Pb2HfS4 (Pbam)

Pb2HfS4 was built from Sr2HfS4 (Pbam) by replacing Sr by Pb.

How was it computed?
We optimised the atoms and lattice with plane-wave r2SCAN in VASP, keeping the symmetry. We then ran the hybrid HSE06 (VASP) on the result. For comparison we relaxed it with PBEsol (VASP) and the machine-learned potential PET-OMAD-S.

Computing times, on virtual CPUs of a shared Intel Xeon server
Method | k-points | One run
r2SCAN (VASP) | 4×2×6 | not given
PBEsol (VASP) | 4×2×6 | not given
mBEEF (VASP) | 4×2×6 | not given
GLLB-SC (GPAW) | 4×2×6 | 2.3 min on 4 CPUs
HSE06 (VASP) | 2×1×4 | not given
DD-RSH-CAM (VASP) | 2×1×4 | not given
PET-OMAD-S | n/a | under 1 s on 1 CPU
One run is the wall time to compute the 14-atom cell from scratch, at fixed geometry with those k-points, plus any analysis of its bands, orbitals and charges, which differs between methods. One run of DD-RSH-CAM (VASP) leaves out the run for its permittivity.

Spin-orbit coupling is left out of the properties listed below, though the crystal holds Pb. The formation energy's elemental references include the S8 molecule.

Where are the atoms?
The crystal is orthorhombic, Pbam (No. 55), with a = 7.419 Å, b = 12.353 Å, c = 3.848 Å. Its sites are S 4g (0.220, 0.0459, 0), 4h (0.388, 0.3057, 1/2); Pb 4g (0.123, 0.3320, 0); Hf 2b (0, 0, 1/2). Hf has 6 S at 2.54 to 2.59 Å; Pb has 5 S at 2.77 to 3.10 Å.

What does the calculation predict?
Property | r2SCAN | HSE06 | PBEsol | PET-OMAD-S
Band gap (eV) | 1.64 | 2.01 | 1.00 | n/a
Formation energy (eV/atom) | −1.154 | n/a | −0.980 | −0.990
Volume per atom (Å³) | 25.19 | n/a | 23.88 | 23.88
Bulk modulus (GPa) | 30 | n/a | 48 | 46
Harmonic-mean hole mass (m_e) | n/a | n/a | 0.25 | n/a
Shear modulus (GPa) | 18 | n/a | 19 | 21
Debye temperature from elasticity (K) | 183 | n/a | 189 | 197

In r2SCAN the gap is indirect; the valence edge is mainly S p; the conduction edge is mainly Hf d. Local-orbital LDA in the program SIESTA disagrees on the harmonic-mean hole mass, giving 0.48 m_e.

What is known of its stability?
At 0 K, PET-OMAD-S finds a vibration that is very soft or unstable.